Computed properties of Ca4Ag2ZnGa (R-3m)

The starting structure is a calculated one from the Alexandria database (agm004798540).

How was it computed?
Our DFT code relaxed the cell in r2SCAN, with our DFT code's soft PAW datasets, plane waves to 500 eV, Gaussian smearing of 0.1 eV. That geometry also served for the hybrid HSE06 (our DFT code). A copy was also relaxed with PBEsol (our DFT code) and the machine-learned potential MACE-MPA-0.

Computing times, on virtual CPUs of a shared AMD EPYC server
Method | k-points | One run
r2SCAN (our DFT code) | 8×8×8 | 69 s on 1 CPU
r2SCAN (VASP) | 8×8×8 | not given
PBEsol (our DFT code) | 8×8×8 | 66 s on 1 CPU
r2SCAN+D3(BJ)+SOC (our DFT code) | 8×8×8 | 58 s on 4 CPUs
HSE06 (our DFT code) | 8×8×8 | 76 s on 16 CPUs
HSEsol (our DFT code) | 8×8×8 | 43 s on 16 CPUs
MACE-MPA-0 | n/a | under 1 s on 1 CPU
One run is the wall time to compute the 8-atom cell from scratch, at fixed geometry with those k-points, plus any analysis of its bands, orbitals and charges, which differs between methods.

HSE06 tends to make a metal's bands too wide and its moments too large, so a GGA is often nearer to measurement. The density of states is a broadened average over interpolated bands, and can be 20% or more from the value at the Fermi level itself.

What does the calculation predict?
Property | r2SCAN | HSE06 | PBEsol | MACE-MPA-0
Formation energy (eV/atom) | −0.315 | n/a | −0.305 | −0.329
Volume per atom (Å³) | 24.72 | n/a | 23.89 | 25.48
Bulk modulus (GPa) | n/a | n/a | 42 | 33
Density of states at E_F (states/eV per atom) | 0.51 | 0.43 | 0.56 | n/a
Shear modulus (GPa) | n/a | n/a | 25 | 19
Debye temperature from elasticity (K) | n/a | n/a | 273 | 239
Highest phonon at Γ (cm⁻¹) | n/a | n/a | 197 | 165

It has no band gap in r2SCAN. It has none in HSE06 or HSEsol either.

What is known of its stability?
At 0 K, PBEsol finds no imaginary vibration at the zone centre.

Where are the atoms?
The crystal is trigonal (R-3m). Its primitive cell in POSCAR format:
Ca4Ag2ZnGa
1.0
2.5916 -4.4888 0
2.5916 4.4888 0
-2.5916 1.4963 8.4992
Ca Zn Ga Ag
4 1 1 2
Direct
0.2521 0.126 0.3781
0.7479 0.874 0.6219
0.7522 0.3761 0.1283
0.2478 0.6239 0.8717
0 0 0
0 0.5 0.5
0.5012 0.2506 0.7518
0.4988 0.7494 0.2482